Crystal record: Pb8SSe7 (P-6m2)

This crystal was built from Cd8SSe7 (P3m1; itself made from CdSe by substitution) by replacing Cd by Mg, then replacing Mg by Pb.

How was it computed?
Structure relaxed by HSE06 in the program VASP. Relaxed separately: r2SCAN (VASP).

Computing times, on virtual CPUs of a shared Intel Xeon server
Method | k-points | One run
HSE06 (VASP) | 3×3×1 | 7.9 min on 16 CPUs
r2SCAN (VASP) | 6×6×1 | 4.5 min on 12 CPUs
MS1 (VASP) | 6×6×1 | 8.4 min on 4 CPUs
SCAN0 (VASP) | 4×4×1 | 7.7 min on 16 CPUs
One run is the wall time to compute the 16-atom cell from scratch, at fixed geometry with those k-points, plus any analysis of its bands, orbitals and charges, which differs between methods. Semilocal runs correct the energies, forces and stresses of HSE06 (VASP) for a coarse k-mesh, and a single run's time leaves them out.

The cell's proportions changed by 34% as it relaxed. Spin-orbit coupling is left out of the properties listed below, though the crystal holds Pb. The formation energy's elemental references include the S8 molecule. The HSE06 k-mesh is coarse, which can put its gap about 0.05 eV off.

Where are the atoms?
data_Pb8SSe7
_symmetry_space_group_name_H-M 'P-6m2'
_symmetry_Int_Tables_number 187
_cell_length_a 5.163
_cell_length_b 5.163
_cell_length_c 24.632
_cell_angle_alpha 90
_cell_angle_beta 90
_cell_angle_gamma 120
loop_
_atom_site_label
_atom_site_fract_x
_atom_site_fract_y
_atom_site_fract_z
S1 0 0 0.5
Se1 0 0 0.2516
Se2 0.6667 0.3333 0.3764
Se3 0 0 0
Se4 0.6667 0.3333 0.1256
Pb1 0 0 0.3788
Pb2 0.6667 0.3333 0.2507
Pb3 0 0 0.126
Pb4 0.6667 0.3333 0
Pb5 0.6667 0.3333 0.5

What is known of its stability?
At 0 K, the machine-learned potential PET-OMat-S finds no imaginary vibration in a supercell of 64 atoms.

What does the calculation predict?
Property | Method and value
Band gap (eV) | HSE06 gives 1.69, r2SCAN gives 1.46
Formation energy (eV/atom) | HSE06 gives −0.507, r2SCAN gives −0.559
Volume per atom (Å³) | HSE06 gives 35.54, r2SCAN gives 35.59

In HSE06 the gap is direct; the valence edge is mainly Se p and Pb s; the conduction edge is mainly Pb p. SCAN0 typically makes a semiconductor's gap 0.7 eV too wide. The hybrid SCAN0 in the program VASP disagrees on the band gap, giving 2.47 eV. LDA in the program VASP disagrees on the band gap, giving 1.02 eV. mBJ in the program VASP has no result, as it failed a test of convergence.